Relaxed structures: LaScO3

Films of LaScO3 with (001) faces were cut to different thicknesses. Each has the bulk's composition, and bare surfaces. Indices refer to the conventional cell of the ordered crystal (Pnma). The in-plane lattice was held at the bulk's, and all atoms relaxed.

The (001) surface of LaScO3 (Pnma), 5.6 Å film, relaxed in PBEsol (VASP):
20
Lattice="5.773 0 0 0 8.0467 0 0 0 18.1248" pbc="T T F"
O 1.923 4.108 6.782
O 1.923 7.962 6.782
O 5.392 2.012 7.097
La 3.027 2.012 7.307
Sc 0.151 0.098 7.72
Sc 0.151 3.925 7.72
La 2.848 6.035 7.731
O 5.542 6.035 7.922
O 3.954 0.23 8.66
O 3.954 3.793 8.66
O 1.068 0.23 9.464
O 1.068 3.793 9.464
O 2.655 6.035 10.203
Sc 3.037 0.098 10.405
Sc 3.037 3.925 10.405
La 5.735 6.035 10.394
La 0.141 2.012 10.818
O 2.506 2.012 11.027
O 4.809 4.108 11.343
O 4.809 7.962 11.343

The (001) surface of LaScO3 (Pnma), 8.5 Å film, relaxed in PBEsol (VASP):
30
Lattice="5.773 0 0 0 8.0467 0 0 0 20.9454" pbc="T T F"
O 2.078 4.104 6.823
O 2.078 7.966 6.823
O 5.462 2.012 7.055
La 3.109 2.012 7.501
La 3.081 6.035 7.615
Sc 0.253 0.108 7.665
Sc 0.253 3.916 7.665
O 5.626 6.035 7.839
O 4.162 0.297 8.831
O 4.162 3.726 8.831
O 1.139 0.442 9.4
O 1.139 3.581 9.4
O 2.596 6.035 9.893
La 0.187 6.035 10.397
Sc 2.887 0 10.473
La 5.586 2.012 10.548
Sc 2.887 4.023 10.473
O 3.177 2.012 11.052
O 4.634 4.466 11.546
O 4.634 7.604 11.546
O 1.611 4.32 12.114
O 1.611 7.75 12.114
O 0.147 2.012 13.106
La 2.692 2.012 13.33
Sc 5.52 4.131 13.281
Sc 5.52 7.939 13.281
La 2.664 6.035 13.444
O 0.311 6.035 13.89
O 3.695 0.081 14.122
O 3.695 3.942 14.122

The (001) surface of LaScO3 (Pnma), 11.3 Å film, relaxed in PBEsol (VASP):
40
Lattice="5.773 0 0 0 8.0467 0 0 0 23.7659" pbc="T T F"
O 2.03 4.093 6.823
O 2.03 7.977 6.823
O 5.452 2.012 7.089
La 3.079 2.012 7.423
La 3.052 6.035 7.612
Sc 0.21 0.076 7.672
Sc 0.21 3.947 7.672
O 5.543 6.035 7.795
O 4.088 0.325 8.824
O 4.088 3.698 8.824
O 1.03 0.347 9.443
O 1.03 3.676 9.443
O 2.583 6.035 9.847
La 5.439 2.012 10.422
Sc 2.836 4.031 10.458
La 0.164 6.035 10.495
Sc 2.836 8.039 10.458
O 3.025 2.012 11.019
O 4.503 4.512 11.648
O 4.503 7.558 11.648
O 1.617 4.512 12.118
O 1.617 7.558 12.118
O 0.138 2.012 12.747
La 2.553 2.012 13.344
Sc 5.722 4.031 13.308
La 3.051 6.035 13.271
Sc 5.722 8.039 13.308
O 5.47 6.035 13.919
O 3.916 0.347 14.323
O 3.916 3.676 14.323
O 1.202 0.325 14.942
O 1.202 3.698 14.942
O 2.657 6.035 15.971
Sc 3.097 0.076 16.093
Sc 3.097 3.947 16.093
La 0.165 6.035 16.154
La 0.192 2.012 16.343
O 2.565 2.012 16.677
O 4.916 4.093 16.943
O 4.916 7.977 16.943
